Crystal record: Sr2Ge (P63/mmc)

Sr2Ge was built from Ca2Ge (P63mc) by replacing Ca by Sr.

We optimised the atoms and lattice with plane-wave PBEsol in Quantum ESPRESSO, keeping the symmetry. For comparison we relaxed it with the machine-learned potential SevenNet-0.

Computing times, on virtual CPUs of a shared server
Method | k-points | One run
PBEsol (Quantum ESPRESSO) | 8×8×5 | 2.4 min on 4 CPUs
SevenNet-0 | n/a | under 1 s on 1 CPU
One run is the wall time to compute the 6-atom cell from scratch, at fixed geometry with those k-points, plus any analysis of its bands, orbitals and charges, which differs between methods.

A machine-learned potential finds that this structure, once disturbed, distorts and gains at least 74 meV per atom.

The crystal is hexagonal (P63/mmc). Its primitive cell in extended XYZ format, in Å:
6
Lattice="5.376 0 0 -2.688 4.6557 0 0 0 7.4276" pbc="T T T"
Sr 0 0 0.248
Sr 0 0 3.961
Sr 0 3.104 5.818
Sr 2.688 1.552 2.104
Ge 0 3.104 2.104
Ge 2.688 1.552 5.818

Method | Formation energy (eV/atom) | Volume per atom (Å³) | Bulk modulus (GPa)
PBEsol | −0.496 | 30.98 | n/a
SevenNet-0 | −0.459 | 32.73 | 29

It has no band gap in PBEsol.

A sample of this composition has been made, with a cell that fits Pnma (quoted by Freccero et al., 2023).

At 0 K, SevenNet-0 finds it unstable, with imaginary vibration in a supercell of 48 atoms (down to 47i cm⁻¹).